Crystal record: Li2SeO (P63mc)

Li2SeO was derived from Li2SO (P63mc; itself made from LiO by substitution) by replacing S by Se.

VASP relaxed the cell in LDA, with PBE PAW potentials (Li_sv, O, Se), a 520 eV cutoff, Gaussian smearing of 0.1 eV. That geometry also served for r2SCAN (VASP). A copy was also relaxed with the machine-learned potential MACE-MPA-0.

Computing times, on virtual CPUs of a shared server
Method | k-points | One run
LDA (VASP) | 12×12×4 | 92 s on 1 CPU
r2SCAN (VASP) | 12×12×4 | 6.6 min on 1 CPU
MACE-MPA-0 | n/a | under 1 s on 1 CPU
One run is the wall time to compute the 8-atom cell from scratch, at fixed geometry with those k-points, plus any analysis of its bands, orbitals and charges, which differs between methods.

A machine-learned potential finds that this structure, once disturbed, distorts and gains at least 172 meV per atom. The density of states is a broadened average over interpolated bands, and can be 20% or more from the value at the Fermi level itself.

Property | LDA | MACE-MPA-0 | r2SCAN
Formation energy (eV/atom) | −1.167 | −1.094 | n/a
Volume per atom (Å³) | 12.46 | 14.25 | n/a
Density of states at E_F (states/eV per atom) | 0.24 | n/a | 0.17

It has no band gap in LDA, and the states at the Fermi level are mainly Se p.

At 0 K, MACE-MPA-0 finds it unstable, with imaginary vibration at the zone centre (down to 147i cm⁻¹).

{"space_group": "P63mc (No. 186)", "abc_angstrom": [3.612, 3.612, 8.82], "angles": [90, 90, 120], "sites": [["Li", "2a", 0, 0, 0.019], ["Li", "2b", 0.3333, 0.6667, 0.2112], ["O", "2b", 0.6667, 0.3333, 0.1502], ["Se", "2b", 0.6667, 0.3333, 0.3696]]}